Orthorhombic RuAsP from first principles

The starting structure is that of RuAs2 (Pnnm), with half of the As replaced by P in one ordered arrangement.

We optimised the atoms and lattice with plane-wave PBE in GPAW, keeping the symmetry. We then ran G0W0@PBE (VASP) on the result. For comparison we relaxed it with the machine-learned potential PET-MAD-S 1.6+D3(BJ).

Computing times, on virtual CPUs of a shared server
Method | k-points | One run
PBE (GPAW) | 9×5×4 | 66 s on 2 CPUs
r2SCAN (GPAW) | 9×5×4 | 2.2 min on 2 CPUs
HSE06 (PySCF) | 5×3×3 | not given
G0W0@PBE (VASP) | 4×2×2 | not given
PET-MAD-S 1.6+D3(BJ) | n/a | under 1 s on 1 CPU
One run is the wall time to compute the 6-atom cell from scratch, at fixed geometry with those k-points, plus any analysis of its bands, orbitals and charges, which differs between methods.

The G0W0@PBE k-mesh misses a band edge, which was reached by a step of 0.37 eV along the PBE bands. The formation energy's elemental references include orthorhombic P. In PBE, the conduction edge lies off the points of symmetry and was only roughly located, which at times puts the electron mass 10% or more off.

The crystal is orthorhombic (Pmn21). Its primitive cell in POSCAR format:
RuAsP
1.0
0 0 -2.9533
0 5.3246 0
6.08 0 0
P As Ru
2 2 2
Direct
0.5 0.577 0.8662
0 0.423 0.3662
0.5 0.9114 0.1288
0 0.0886 0.6288
0.5 0.7327 0.5049
0 0.2673 0.0049

At 0 K, PBE finds no imaginary vibration at the zone centre.

Property | Method and value
Band gap (eV) | PBE gives 0.46, G0W0@PBE gives 0.83
Formation energy (eV/atom) | PBE gives −0.495, PET-MAD-S 1.6+D3(BJ) gives −0.601
Volume per atom (Å³) | PBE gives 15.93, PET-MAD-S 1.6+D3(BJ) gives 15.49
Bulk modulus (GPa) | PBE gives 168, PET-MAD-S 1.6+D3(BJ) gives 152
Harmonic-mean electron mass (m_e) | PBE gives 0.760

In PBE the gap is indirect; the valence edge is mainly Ru d, As p and P p; the conduction edge is mainly Ru d. The hybrid HSE06 in the program PySCF disagrees on the band gap, giving 1.12 eV.